Computed properties of La2Zr2GeO9 (C2/m)

The starting structure is that of La2Ti2SiO9 (C2/m), with Ti replaced by Zr and Si replaced by Ge.

How was it computed?
The geometry is from r2SCAN (our DFT code, 500 eV cutoff) under symmetry constraints. Values from the machine-learned potential SevenNet-0 follow a separate relaxation.

Computing times, on virtual CPUs of a shared Intel Xeon server
Method | k-points | One run
r2SCAN (our DFT code) | 3×3×3 | 2.8 min on 1 CPU
r2SCAN (VASP) | 3×3×3 | not given
LAK (VASP) | 3×3×3 | not given
HSE06 (our DFT code) | 2×2×2 | 96 s on 2 CPUs
DSH+SOC (our DFT code) | 2×2×2 | 6.9 min on 6 CPUs
SevenNet-0 | n/a | under 1 s on 1 CPU
One run is the wall time to compute the 28-atom cell from scratch, at fixed geometry with those k-points, plus any analysis of its bands, orbitals and charges, which differs between methods. One run of DSH+SOC (our DFT code) leaves out the run for its permittivity. Semilocal runs correct the energies, forces and stresses of HSE06 (our DFT code) for a coarse k-mesh, and a single run's time leaves them out.

Where are the atoms?
data_La2Zr2GeO9
_symmetry_space_group_name_H-M 'C2/m'
_symmetry_Int_Tables_number 12
_cell_length_a 17.633
_cell_length_b 6.149
_cell_length_c 7.851
_cell_angle_alpha 90
_cell_angle_beta 110.97
_cell_angle_gamma 90
loop_
_atom_site_label
_atom_site_fract_x
_atom_site_fract_y
_atom_site_fract_z
O1 0.1236 0.2548 0.0293
O2 0.1648 0.251 0.4857
O3 0.345 0 0.2426
O4 0.7666 0 0.1326
O5 0.5238 0 0.1858
O6 0.0175 0 0.1857
O7 0 0.273 0.5
Ge1 0.3324 0 0.0121
Zr1 0 0.2435 0
Zr2 0.4154 0 0.5408
La1 0.2101 0 0.3149
La2 0.1048 0 0.685

Zr has 6 O at 2.03 to 2.22 Å; Ge has 4 O at 1.71 to 1.78 Å.

What is known of its stability?
At 0 K, PBEsol in our DFT code finds it unstable, with imaginary vibration at the zone centre (down to 53i cm⁻¹).

What does the calculation predict?
Property | r2SCAN | SevenNet-0
Formation energy (eV/atom) | −3.333 | −3.079